Relaxed structures: In4BiS3

Hydrostatic pressure was applied to In4BiS3. The atoms and the lattice relaxed at each pressure.

In4BiS3 (I4/mmm), unstable to distortion according to a learned potential, relaxed in HSE06:
{"group": "I4/mmm", "cell": {"a": 5.889, "c": 11.342}, "sites": [["Bi", "2a", 0, 0, 0], ["In", "4c", 0, 0.5, 0], ["In", "4e", 0, 0, 0.2639], ["S", "2b", 0, 0, 0.5], ["S", "4d", 0, 0.5, 0.25]]}

In4BiS3 (I4/mmm), at 1.5 GPa, relaxed in r2SCAN:
{"group": "I4/mmm", "cell": {"a": 5.822, "c": 11.343}, "sites": [["Bi", "2a", 0, 0, 0], ["In", "4c", 0, 0.5, 0], ["In", "4e", 0, 0, 0.2635], ["S", "2b", 0, 0, 0.5], ["S", "4d", 0, 0.5, 0.25]]}

In4BiS3 (I4/mmm), at 1.5 GPa, relaxed in PBEsol:
{"group": "I4/mmm", "cell": {"a": 5.763, "c": 11.275}, "sites": [["Bi", "2a", 0, 0, 0], ["In", "4c", 0, 0.5, 0], ["In", "4e", 0, 0, 0.2639], ["S", "2b", 0, 0, 0.5], ["S", "4d", 0, 0.5, 0.25]]}

In4BiS3 (I4/mmm), at 1.5 GPa, relaxed in HSE06:
{"group": "I4/mmm", "cell": {"a": 5.833, "c": 11.282}, "sites": [["Bi", "2a", 0, 0, 0], ["In", "4c", 0, 0.5, 0], ["In", "4e", 0, 0, 0.2637], ["S", "2b", 0, 0, 0.5], ["S", "4d", 0, 0.5, 0.25]]}

In4BiS3 (I4/mmm), at 3 GPa, relaxed in r2SCAN:
{"group": "I4/mmm", "cell": {"a": 5.774, "c": 11.283}, "sites": [["Bi", "2a", 0, 0, 0], ["In", "4c", 0, 0.5, 0], ["In", "4e", 0, 0, 0.2634], ["S", "2b", 0, 0, 0.5], ["S", "4d", 0, 0.5, 0.25]]}

In4BiS3 (I4/mmm), at 3 GPa, relaxed in PBEsol:
{"group": "I4/mmm", "cell": {"a": 5.718, "c": 11.211}, "sites": [["Bi", "2a", 0, 0, 0], ["In", "4c", 0, 0.5, 0], ["In", "4e", 0, 0, 0.2637], ["S", "2b", 0, 0, 0.5], ["S", "4d", 0, 0.5, 0.25]]}

In4BiS3 (I4/mmm), at 3 GPa, relaxed in HSE06:
{"group": "I4/mmm", "cell": {"a": 5.783, "c": 11.224}, "sites": [["Bi", "2a", 0, 0, 0], ["In", "4c", 0, 0.5, 0], ["In", "4e", 0, 0, 0.2635], ["S", "2b", 0, 0, 0.5], ["S", "4d", 0, 0.5, 0.25]]}

In4BiS3 (I4/mmm), at 6 GPa, relaxed in r2SCAN:
{"group": "I4/mmm", "cell": {"a": 5.695, "c": 11.168}, "sites": [["Bi", "2a", 0, 0, 0], ["In", "4c", 0, 0.5, 0], ["In", "4e", 0, 0, 0.2632], ["S", "2b", 0, 0, 0.5], ["S", "4d", 0, 0.5, 0.25]]}

In4BiS3 (I4/mmm), at 6 GPa, relaxed in PBEsol:
{"group": "I4/mmm", "cell": {"a": 5.642, "c": 11.093}, "sites": [["Bi", "2a", 0, 0, 0], ["In", "4c", 0, 0.5, 0], ["In", "4e", 0, 0, 0.2636], ["S", "2b", 0, 0, 0.5], ["S", "4d", 0, 0.5, 0.25]]}

In4BiS3 (I4/mmm), at 6 GPa, relaxed in HSE06:
{"group": "I4/mmm", "cell": {"a": 5.7, "c": 11.116}, "sites": [["Bi", "2a", 0, 0, 0], ["In", "4c", 0, 0.5, 0], ["In", "4e", 0, 0, 0.2633], ["S", "2b", 0, 0, 0.5], ["S", "4d", 0, 0.5, 0.25]]}
